Crystal record: In4PbI6 (Pbam)

This crystal was built from Tl4PbI6 (Pbam) by replacing Tl by In.

The geometry is from PBEsol (Quantum ESPRESSO, 70 Ry cutoff) under symmetry constraints. Single-point runs followed with the hybrid HSE03 (VASP). Values from the machine-learned potential MACE-MPA-0 follow a separate relaxation.

Computing times, on virtual CPUs of a shared server
Method | k-points | One run
PBEsol (Quantum ESPRESSO) | 2×1×5 | 5 min on 16 CPUs
HSE03 (VASP) | 1×1×3 | not given
MACE-MPA-0 | n/a | under 1 s on 1 CPU
One run is the wall time to compute the 22-atom cell from scratch, at fixed geometry with those k-points, plus any analysis of its bands, orbitals and charges, which differs between methods.

The HSE03 k-mesh misses a band edge, which was reached by a step of 0.27 eV along the PBEsol bands. Spin-orbit coupling is left out of the properties listed below, though the crystal holds I and Pb. The formation energy's elemental references include the I2 molecule.

Property | Method and value
Band gap (eV) | PBEsol gives 1.45, HSE03 gives 1.94
Formation energy (eV/atom) | PBEsol gives −0.654, MACE-MPA-0 gives −0.662
Volume per atom (Å³) | PBEsol gives 36.55, MACE-MPA-0 gives 41.59
Bulk modulus (GPa) | MACE-MPA-0 gives 12
Harmonic-mean electron mass (m_e) | PBEsol gives 0.459

In PBEsol the gap is indirect; the valence edge is mainly I p and In s. LAK in the program VASP has no result, as it failed a test of convergence.

At 0 K, MACE-MPA-0 finds no imaginary vibration in a supercell of 44 atoms.

Orthorhombic, Pbam (No. 55), with a = 9.675 Å, b = 18.083 Å, c = 4.596 Å
I 4g (0.115, 0.2842, 0), 4h (0.435, 0.3812, 1/2), 4g (0.309, 0.0534, 0)
In 4h (0.099, 0.4196, 1/2), 4h (0.309, 0.2025, 1/2)
Pb 2a (0, 0, 0)

Pb has 6 I at 3.14 to 3.21 Å.